Relaxed structures: Mo3Ni

One point defect at a time was put into Mo3Ni: Ni vacancy; Mo vacancy. The perfect cell has 32 atoms. Its lattice was held, and the atoms relaxed.

Mo3Ni (Pm-3n), relaxed in r2SCAN+SOC:
{"group": "Pm-3n", "cell": {"a": 4.857}, "sites": [["Mo", "6d", 0, 0.25, 0.5], ["Ni", "2a", 0, 0, 0]]}

A neutral Ni vacancy in Mo3Ni (Pm-3n), 32-atom cell, relaxed in r2SCAN:
{"group": "Im-3", "cell": {"a": 9.713}, "sites": [["Mo", "24g", 0, 0.1237, 0.2486], ["Mo", "24g", 0, 0.3745, 0.2514], ["Ni", "6b", 0, 0, 0.5], ["Ni", "8c", 0.25, 0.25, 0.25]]}

A neutral Ni vacancy in Mo3Ni (Pm-3n), 32-atom cell, relaxed in PBEsol:
{"group": "Im-3", "cell": {"a": 9.661}, "sites": [["Mo", "24g", 0, 0.1237, 0.2486], ["Mo", "24g", 0, 0.3745, 0.2514], ["Ni", "6b", 0, 0, 0.5], ["Ni", "8c", 0.25, 0.25, 0.25]]}

A neutral Ni vacancy in Mo3Ni (Pm-3n), 32-atom cell, relaxed in r2SCAN+SOC:
{"group": "Im-3", "cell": {"a": 9.713}, "sites": [["Mo", "24g", 0, 0.1237, 0.2486], ["Mo", "24g", 0, 0.3745, 0.2514], ["Ni", "6b", 0, 0, 0.5], ["Ni", "8c", 0.25, 0.25, 0.25]]}

A neutral Mo vacancy in Mo3Ni (Pm-3n), 32-atom cell, relaxed in r2SCAN:
{"group": "I-4m2", "cell": {"a": 9.713, "c": 9.713}, "sites": [["Mo", "2b", 0, 0, 0.5], ["Mo", "2c", 0, 0.5, 0.25], ["Mo", "2d", 0, 0.5, 0.75], ["Mo", "4e", 0, 0, 0.2353], ["Mo", "4f", 0, 0.5, 0.0003], ["Mo", "16j", 0.1238, 0.2477, 0.6266], ["Mo", "16j", 0.1248, 0.2482, 0.1232], ["Ni", "8i", 0, 0.2484, 0.882], ["Ni", "8i", 0, 0.2531, 0.3727]]}

A neutral Mo vacancy in Mo3Ni (Pm-3n), 32-atom cell, relaxed in PBEsol:
{"group": "I-4m2", "cell": {"a": 9.661, "c": 9.661}, "sites": [["Mo", "2b", 0, 0, 0.5], ["Mo", "2c", 0, 0.5, 0.25], ["Mo", "2d", 0, 0.5, 0.75], ["Mo", "4e", 0, 0, 0.2346], ["Mo", "4f", 0, 0.5, 0.0002], ["Mo", "16j", 0.124, 0.2478, 0.6265], ["Mo", "16j", 0.1248, 0.2486, 0.1234], ["Ni", "8i", 0, 0.2484, 0.8816], ["Ni", "8i", 0, 0.2523, 0.3729]]}

A neutral Mo vacancy in Mo3Ni (Pm-3n), 32-atom cell, relaxed in r2SCAN+SOC:
{"group": "I-4m2", "cell": {"a": 9.713, "c": 9.713}, "sites": [["Mo", "2b", 0, 0, 0.5], ["Mo", "2c", 0, 0.5, 0.25], ["Mo", "2d", 0, 0.5, 0.75], ["Mo", "4e", 0, 0, 0.2352], ["Mo", "4f", 0, 0.5, 0.0003], ["Mo", "16j", 0.1238, 0.2477, 0.6266], ["Mo", "16j", 0.1248, 0.2482, 0.1232], ["Ni", "8i", 0, 0.2484, 0.8821], ["Ni", "8i", 0, 0.2532, 0.3727]]}
